Computed properties of TaTi2Si6 (C222)

TaTi2Si6 was built from NbW2Al6 (C222; itself made from WAl2 by substitution) by replacing W by Ti, then replacing Nb by Ta, then replacing Al by Si.

Method
The geometry is from r2SCAN (VASP, 450 eV cutoff) under symmetry constraints. Values from PBEsol (VASP) and the machine-learned potential MACE-MPA-0 follow a separate relaxation.

Computing times, on virtual CPUs of a shared Intel Xeon server
Method | k-points | One run
r2SCAN (VASP) | 7×7×5 | 3.9 min on 2 CPUs
PBEsol (VASP) | 7×7×5 | 80 s on 1 CPU
MACE-MPA-0 | n/a | under 1 s on 1 CPU
One run is the wall time to compute the 9-atom cell from scratch, at fixed geometry with those k-points, plus any analysis of its bands, orbitals and charges, which differs between methods.

The density of states is a broadened average over interpolated bands, and can be 20% or more from the value at the Fermi level itself.

Structure
data_TaTi2Si6
_symmetry_space_group_name_H-M 'C222'
_symmetry_Int_Tables_number 21
_cell_length_a 4.739
_cell_length_b 8.177
_cell_length_c 6.565
_cell_angle_alpha 90
_cell_angle_beta 90
_cell_angle_gamma 90
loop_
_atom_site_label
_atom_site_fract_x
_atom_site_fract_y
_atom_site_fract_z
Si1 0 0.1634 0.5
Si2 0.2628 0.581 0.1638
Ta1 0 0.5 0.5
Ti1 0.25 0.25 0.1679

Stability
At 0 K, MACE-MPA-0 finds no imaginary vibration in a supercell of 72 atoms.

Properties
Property | r2SCAN | PBEsol | MACE-MPA-0
Formation energy (eV/atom) | −0.503 | −0.647 | −0.535
Volume per atom (Å³) | 14.13 | 13.98 | 14.17
Bulk modulus (GPa) | n/a | n/a | 195
Density of states at E_F (states/eV per atom) | 0.28 | 0.30 | n/a

It has no band gap in r2SCAN.